Relaxed structures: Ba2YTaO6

In Ba2YTaO6, every Y atom was replaced by Sc, La or Lu. Each began in the structure of Ba2YTaO6, and the atoms and the lattice relaxed within its symmetry.

Ba2YTaO6 (I4/m), relaxed in r2SCAN+rVV10:
{"group": "I4/m", "cell": {"a": 5.945, "c": 8.458}, "sites": [["Ba", "4d", 0, 0.5, 0.25], ["O", "4e", 0, 0, 0.2643], ["O", "8h", 0.2088, 0.7378, 0.5], ["Ta", "2b", 0, 0, 0.5], ["Y", "2a", 0, 0, 0]]}

Ba2ScTaO6 (Fm-3m), relaxed in r2SCAN+rVV10:
{"group": "Fm-3m", "cell": {"a": 8.212}, "sites": [["Ba", "8c", 0.25, 0.25, 0.25], ["O", "24e", 0, 0, 0.2571], ["Sc", "4a", 0, 0, 0], ["Ta", "4b", 0, 0, 0.5]]}

Ba2LaTaO6 (I4/m), relaxed in HSE06:
{"group": "I4/m", "cell": {"a": 6.069, "c": 8.734}, "sites": [["Ba", "4d", 0, 0.5, 0.25], ["La", "2a", 0, 0, 0], ["O", "4e", 0, 0, 0.2711], ["O", "8h", 0.175, 0.7213, 0.5], ["Ta", "2b", 0, 0, 0.5]]}

Ba2LaTaO6 (I4/m), relaxed in PBEsol:
{"group": "I4/m", "cell": {"a": 6.028, "c": 8.713}, "sites": [["Ba", "4d", 0, 0.5, 0.25], ["La", "2a", 0, 0, 0], ["O", "4e", 0, 0, 0.2703], ["O", "8h", 0.1711, 0.7162, 0.5], ["Ta", "2b", 0, 0, 0.5]]}

Ba2LaTaO6 (I4/m), relaxed in r2SCAN:
{"group": "I4/m", "cell": {"a": 6.078, "c": 8.758}, "sites": [["Ba", "4d", 0, 0.5, 0.25], ["La", "2a", 0, 0, 0], ["O", "4e", 0, 0, 0.2713], ["O", "8h", 0.1751, 0.7214, 0.5], ["Ta", "2b", 0, 0, 0.5]]}

Ba2LaTaO6 (I4/m), relaxed in r2SCAN+rVV10:
{"group": "I4/m", "cell": {"a": 6.053, "c": 8.74}, "sites": [["Ba", "4d", 0, 0.5, 0.25], ["La", "2a", 0, 0, 0], ["O", "4e", 0, 0, 0.2711], ["O", "8h", 0.174, 0.7199, 0.5], ["Ta", "2b", 0, 0, 0.5]]}

Ba2LuTaO6 (Fm-3m), relaxed in HSE06:
{"group": "Fm-3m", "cell": {"a": 8.384}, "sites": [["Ba", "8c", 0.25, 0.25, 0.25], ["Lu", "4a", 0, 0, 0], ["O", "24e", 0, 0, 0.2626], ["Ta", "4b", 0, 0, 0.5]]}

Ba2LuTaO6 (Fm-3m), relaxed in r2SCAN+rVV10:
{"group": "Fm-3m", "cell": {"a": 8.358}, "sites": [["Ba", "8c", 0.25, 0.25, 0.25], ["Lu", "4a", 0, 0, 0], ["O", "24e", 0, 0, 0.2618], ["Ta", "4b", 0, 0, 0.5]]}

Ba2ScTaO6 (I4/mmm), held on the lattice of Ba2YTaO6, relaxed in HSE06:
{"group": "I4/mmm", "cell": {"a": 5.953, "c": 8.466}, "sites": [["Ba", "4d", 0, 0.5, 0.25], ["O", "4e", 0, 0, 0.2603], ["O", "8h", 0.2406, 0.2406, 0.5], ["Sc", "2a", 0, 0, 0], ["Ta", "2b", 0, 0, 0.5]]}

Ba2ScTaO6 (I4/mmm), held on the lattice of Ba2YTaO6, relaxed in PBEsol:
{"group": "I4/mmm", "cell": {"a": 5.919, "c": 8.45}, "sites": [["Ba", "4d", 0, 0.5, 0.25], ["O", "4e", 0, 0, 0.2596], ["O", "8h", 0.2418, 0.2418, 0.5], ["Sc", "2a", 0, 0, 0], ["Ta", "2b", 0, 0, 0.5]]}

Ba2ScTaO6 (I4/mmm), held on the lattice of Ba2YTaO6, relaxed in r2SCAN:
{"group": "I4/mmm", "cell": {"a": 5.965, "c": 8.481}, "sites": [["Ba", "4d", 0, 0.5, 0.25], ["O", "4e", 0, 0, 0.26], ["O", "8h", 0.2407, 0.2407, 0.5], ["Sc", "2a", 0, 0, 0], ["Ta", "2b", 0, 0, 0.5]]}

Ba2ScTaO6 (I4/mmm), held on the lattice of Ba2YTaO6, relaxed in r2SCAN+rVV10:
{"group": "I4/mmm", "cell": {"a": 5.945, "c": 8.458}, "sites": [["Ba", "4d", 0, 0.5, 0.25], ["O", "4e", 0, 0, 0.2598], ["O", "8h", 0.2411, 0.2411, 0.5], ["Sc", "2a", 0, 0, 0], ["Ta", "2b", 0, 0, 0.5]]}
